Relaxed structures: SrScB4C4

In SrScB4C4, one Sc atom in 4 was replaced by Nb or W. All runs used one cell of 40 atoms, in which the atoms and the lattice relaxed.

Nb substituting for Sc in SrScB4C4 (P4/m), 1 in 4, relaxed in PBEsol (GPAW):
{"group": "I4/m", "cell": {"a": 7.55, "c": 14.098}, "sites": [["B", "16i", 0.1127, 0.7525, 0.1214], ["B", "16i", 0.1128, 0.7552, 0.3767], ["C", "16i", 0.0883, 0.2464, 0.3769], ["C", "16i", 0.0887, 0.2437, 0.1228], ["Nb", "2a", 0, 0, 0], ["Sc", "2b", 0, 0, 0.5], ["Sc", "4e", 0, 0, 0.2312], ["Sr", "4c", 0, 0.5, 0], ["Sr", "4d", 0, 0.5, 0.25]]}

W substituting for Sc in SrScB4C4 (P4/m), 1 in 4, relaxed in PBEsol (GPAW):
40
Lattice="5.3347 5.335 0.0005 5.3343 -5.3346 -0.0002 0 5.3343 -6.9917" pbc="T T T"
Sr 5.329 0.002 -6.986
Sc 7.996 2.669 -6.986
Sr 5.328 5.337 -6.986
W 7.996 7.999 -6.984
B 3.377 0.747 -5.293
C 7.15 0.885 -5.265
C 4.425 1.846 -5.285
B 6.086 1.97 -5.274
B 4.584 3.386 -5.291
B 9.905 3.371 -5.273
C 0.898 3.495 -5.283
C 6.211 3.515 -5.265
C 3.486 4.435 -5.282
C 8.841 4.456 -5.266
B 1.946 4.593 -5.291
B 7.296 4.579 -5.274
B 3.361 6.096 -5.272
C 7.171 6.241 -5.285
C 4.447 7.16 -5.265
B 6.073 7.289 -5.292
Sc 2.661 2.67 -3.737
Sr 5.329 0.004 -3.49
Sr 5.329 5.338 -3.49
Sc 7.996 2.67 -3.241
B 4.584 -1.948 -1.689
C 6.211 -1.819 -1.715
C 3.486 -0.9 -1.698
B 7.296 -0.755 -1.706
B 8.712 0.747 -1.687
B 3.362 0.761 -1.707
C 1.816 0.885 -1.715
C 7.171 0.906 -1.695
C 4.447 1.825 -1.714
C 9.76 1.846 -1.696
B 0.752 1.97 -1.707
B 6.073 1.955 -1.688
B 4.571 3.371 -1.706
C 6.232 3.495 -1.696
C 3.507 4.456 -1.714
B 7.281 4.593 -1.688
